Cubic LaScAl2O6 from first principles

This crystal was derived from LaYAl2O6 (Fm-3m; itself made from LaAlO3 by substitution) by replacing Y by Sc.

Method
Structure relaxed by PBEsol in the program VASP. Relaxed separately: the machine-learned potential SevenNet-l3i5.

Computing times, on virtual CPUs of a shared server
Method | k-points | One run
PBEsol (VASP) | 6×6×6 | 44 s on 1 CPU
TPSS (VASP) | 6×6×6 | 3 min on 1 CPU
SevenNet-l3i5 | n/a | under 1 s on 1 CPU
One run is the wall time to compute the 10-atom cell from scratch, at fixed geometry with those k-points, plus any analysis of its bands, orbitals and charges, which differs between methods.

A machine-learned potential finds that this structure, once disturbed, distorts and gains at least 160 meV per atom.

Properties
Band gap (eV): PBEsol gives 1.78
Formation energy (eV/atom): PBEsol gives −3.196, SevenNet-l3i5 gives −3.057
Volume per atom (Å³): PBEsol gives 10.12, SevenNet-l3i5 gives 10.42
Bulk modulus (GPa): PBEsol gives 212, SevenNet-l3i5 gives 205
Harmonic-mean electron mass (m_e): PBEsol gives 0.705
Harmonic-mean hole mass (m_e): PBEsol gives 0.69
Shear modulus (GPa): PBEsol gives 141, SevenNet-l3i5 gives 114
Debye temperature from elasticity (K): PBEsol gives 772, SevenNet-l3i5 gives 702
Highest TO phonon at Γ (cm⁻¹): PBEsol gives 845, SevenNet-l3i5 gives 797

In PBEsol the gap is direct; the valence edge is mainly O p; the conduction edge is mainly Sc d.

Stability
At 0 K, PBEsol finds it unstable, with imaginary vibration at the zone centre (down to 314i cm⁻¹).

Structure
The crystal is cubic (Fm-3m). Its primitive cell in POSCAR format:
LaScAl2O6
1.0
0 3.6991 3.6991
3.6991 0 3.6991
3.6991 3.6991 0
O Al Sc La
6 2 1 1
Direct
0.5 0 0.5
0.5 0.5 0
0 0.5 0.5
0 0.5 0
0 0 0.5
0.5 0 0
0.25 0.25 0.25
0.75 0.75 0.75
0.5 0.5 0.5
0 0 0

Al has 6 O at 1.85 Å.